Computed properties of Ca3ZnO4 (P-43m)

This crystal was built from CdO (Fm-3m) by relaxing it anew from the zinc blende structure, then replacing 25% of the Cd by Zn in an ordered pattern, then replacing Cd by Ca.

Method
Structure relaxed by PBE in the program GPAW. Also run on that structure: the hybrid HSEsol (VASP). Relaxed separately: the machine-learned potential MACE-MPA-0 and r2SCAN (VASP).

Computing times, on virtual CPUs of a shared server
Method | k-points | One run
PBE (GPAW) | 5×5×5 | 2.4 min on 2 CPUs
r2SCAN (VASP) | 5×5×5 | not given
HSEsol (VASP) | 3×3×3 | not given
MACE-MPA-0 | n/a | under 1 s on 1 CPU
One run is the wall time to compute the 8-atom cell from scratch, at fixed geometry with those k-points, plus any analysis of its bands, orbitals and charges, which differs between methods.

Structure
{"space_group": "P-43m (No. 215)", "abc_angstrom": [5.085, 5.085, 5.085], "angles": [90, 90, 90], "sites": [["Zn", "1a", 0, 0, 0], ["Ca", "3c", 0, 0.5, 0.5], ["O", "4e", 0.2342, 0.2342, 0.2342]]}

Ca has 4 O at 2.25 Å; Zn has 4 O at 2.06 Å.

Properties
Property | PBE | HSEsol | MACE-MPA-0 | r2SCAN
Band gap (eV) | 2.45 | 3.81 | n/a | 2.87
Formation energy (eV/atom) | −2.378 | n/a | −2.546 | −2.614
Volume per atom (Å³) | 16.44 | n/a | 16.70 | 16.11
Bulk modulus (GPa) | n/a | n/a | 74 | n/a
Harmonic-mean electron mass (m_e) | 0.376 | n/a | n/a | 0.385

In PBE the valence edge is mainly O p; the conduction edge is mainly Zn s and O s.

Stability
At 0 K, MACE-MPA-0 finds no imaginary vibration in a supercell of 64 atoms.